Crystal record: Al2In2NAs2Sb (Pmm2)

Al2In2NAs2Sb was built from In4PAs2Sb (Pmm2; itself made from In4PAs3 by substitution) by replacing 50% of the In by Al in an ordered pattern, then replacing P by N.

Structure relaxed by PBE in the program VASP. Relaxed separately: the machine-learned potential PET-OMAD-S.

Computing times, on virtual CPUs of a shared server
Method | k-points | One run
PBE (VASP) | 9×5×7 | 4 min on 1 CPU
PET-OMAD-S | n/a | under 1 s on 1 CPU
One run is the wall time to compute the 8-atom cell from scratch, at fixed geometry with those k-points, plus any analysis of its bands, orbitals and charges, which differs between methods.

The density of states is a broadened average over interpolated bands, and can be 20% or more from the value at the Fermi level itself.

data_Al2In2NAs2Sb
_symmetry_space_group_name_H-M 'Pmm2'
_symmetry_Int_Tables_number 25
_cell_length_a 3.956
_cell_length_b 8.344
_cell_length_c 5.709
_cell_angle_alpha 90
_cell_angle_beta 90
_cell_angle_gamma 90
loop_
_atom_site_label
_atom_site_fract_x
_atom_site_fract_y
_atom_site_fract_z
N1 0 0.5 0.7251
As1 0.5 0.2766 0.2812
In1 0 0.2953 0.9782
Al1 0.5 0 0.4385
Al2 0.5 0.5 0.5793
Sb1 0 0 0.7381

Property | Method and value
Formation energy (eV/atom) | PBE gives −0.136, PET-OMAD-S gives −0.147
Volume per atom (Å³) | PBE gives 23.56, PET-OMAD-S gives 22.55
Bulk modulus (GPa) | PET-OMAD-S gives 68
Density of states at E_F (states/eV per atom) | PBE gives 0.08

It has no band gap in PBE.

At 0 K, PET-OMAD-S finds no imaginary vibration in a supercell of 32 atoms.